Crystal record: Ca4CuZn (P4/mmm)

Ca4CuZn was built from Ca4AuZn (P4/mmm) by replacing Au by Cu.

Method
Structure relaxed by r2SCAN in our DFT code. Relaxed separately: PBEsol (our DFT code).

Computing times, on virtual CPUs of a shared AMD EPYC server
Method | k-points | One run
r2SCAN (our DFT code) | 11×11×3 | 48 s on 1 CPU
PBEsol (our DFT code) | 11×11×3 | 33 s on 1 CPU
MS2 (GPAW) | 11×11×3 | not given
HSE06 (our DFT code) | 9×9×3 | 40 s on 6 CPUs
HSEsol (our DFT code) | 9×9×3 | 47 s on 6 CPUs
One run is the wall time to compute the 6-atom cell from scratch, at fixed geometry with those k-points, plus any analysis of its bands, orbitals and charges, which differs between methods.

The plasma energy is the unscreened one, from the bands' slopes on the Fermi surface, which was sampled on a fine grid of its own, and not on the k-mesh. It is not the plasmon's energy, which is shifted by transitions between bands. Among metals that have been measured, Drude fits to optical data mostly come within 10% of such values for simple and noble metals. They are up to about 40% lower for transition metals and their compounds, and lower still for strongly correlated ones. The mean over directions is a root mean square. The resistivity is only the part that phonons cause in a perfect, ordered crystal, by the Boltzmann equation with harmonic phonons and no thermal expansion. In tests, half of 74 compounds measured 1.1 to 2 times r2SCAN's value, or 1.2 to 2.1 times PBEsol's, in part from their defects. A quarter measured more, carbides often several times as much, and a few about a third less than was computed. The mean over directions is the inverse of the mean conductivity, and is near a polycrystal's value.

Properties
Formation energy (eV/atom): r2SCAN gives −0.083, PBEsol gives −0.078
Volume per atom (Å³): r2SCAN gives 29.35, PBEsol gives 28.08
Resistivity from phonons at 300 K (mean over directions), in μΩ cm: r2SCAN gives 19.6, PBEsol gives 19.7
Drude plasma energy (mean over directions), in eV: r2SCAN gives 4.39, PBEsol gives 4.17

It has no band gap in r2SCAN. It has none in HSE06 or HSEsol either.

Stability
At 0 K, r2SCAN finds no imaginary vibration in a supercell of 192 atoms.

Structure
The crystal is tetragonal (P4/mmm). Its primitive cell in extended XYZ format, in Å:
6
Lattice="3.6384 0 0 0 3.6384 0 0 0 13.3007" pbc="T T T"
Ca 0 0 4.842
Ca 0 0 8.459
Ca 1.819 1.819 1.708
Ca 1.819 1.819 11.593
Zn 1.819 1.819 6.65
Cu 0 0 0